Relaxed structures: Pb3LaTa3O12

A uniaxial stress strained Pb3LaTa3O12 along [0001]. Positive strain is tensile. The atoms and the rest of the lattice relaxed, so that the only stress is the imposed one.

Pb3LaTa3O12 (R3m), -1% uniaxial strain along [0001], relaxed in PBEsol (GPAW):
{"group": "R3m", "cell": {"a": 5.673, "c": 26.753}, "sites": [["La", "3a", 0, 0, 0.8619], ["O", "9b", 0.0062, 0.5031, 0.8757], ["O", "9b", 0.1679, 0.3357, 0.041], ["O", "9b", 0.1707, 0.3414, 0.4577], ["O", "9b", 0.1719, 0.3439, 0.6217], ["Pb", "3a", 0, 0, 0.1419], ["Pb", "3a", 0, 0, 0.2811], ["Pb", "3a", 0, 0, 0.7229], ["Ta", "3a", 0, 0, 0.0017], ["Ta", "3a", 0, 0, 0.4228], ["Ta", "3a", 0, 0, 0.579]]}

Pb3LaTa3O12 (R3m), +1% uniaxial strain along [0001], relaxed in PBEsol (GPAW):
{"group": "R3m", "cell": {"a": 5.644, "c": 27.294}, "sites": [["La", "3a", 0, 0, 0.8601], ["O", "9b", 0.0056, 0.5028, 0.8761], ["O", "9b", 0.1676, 0.3352, 0.041], ["O", "9b", 0.1703, 0.3407, 0.4574], ["O", "9b", 0.1711, 0.3422, 0.6223], ["Pb", "3a", 0, 0, 0.1427], ["Pb", "3a", 0, 0, 0.2806], ["Pb", "3a", 0, 0, 0.7229], ["Ta", "3a", 0, 0, 0.0015], ["Ta", "3a", 0, 0, 0.4221], ["Ta", "3a", 0, 0, 0.5797]]}

Pb3LaTa3O12 (R3m), +2% uniaxial strain along [0001], relaxed in PBEsol (GPAW):
{"group": "R3m", "cell": {"a": 5.63, "c": 27.564}, "sites": [["La", "3a", 0, 0, 0.8591], ["O", "9b", 0.0053, 0.5026, 0.8764], ["O", "9b", 0.1675, 0.335, 0.041], ["O", "9b", 0.1701, 0.3403, 0.4571], ["O", "9b", 0.1706, 0.3413, 0.6227], ["Pb", "3a", 0, 0, 0.143], ["Pb", "3a", 0, 0, 0.2804], ["Pb", "3a", 0, 0, 0.7228], ["Ta", "3a", 0, 0, 0.0014], ["Ta", "3a", 0, 0, 0.4217], ["Ta", "3a", 0, 0, 0.58]]}

Pb3LaTa3O12 (R3m), +2% uniaxial strain along [0001], other dimensions held, relaxed in PBEsol (GPAW):
{"group": "R3m", "cell": {"a": 5.658, "c": 27.564}, "sites": [["La", "3a", 0, 0, 0.1414], ["O", "9b", 0.0011, 0.5006, 0.2923], ["O", "9b", 0.006, 0.503, 0.8764], ["O", "9b", 0.008, 0.504, 0.7105], ["O", "9b", 0.1688, 0.3377, 0.4567], ["Pb", "3a", 0, 0, 0.2771], ["Pb", "3a", 0, 0, 0.72], ["Pb", "3a", 0, 0, 0.8565], ["Ta", "3a", 0, 0, 0.4197], ["Ta", "3a", 0, 0, 0.5787], ["Ta", "3a", 0, 0, 0.9986]]}
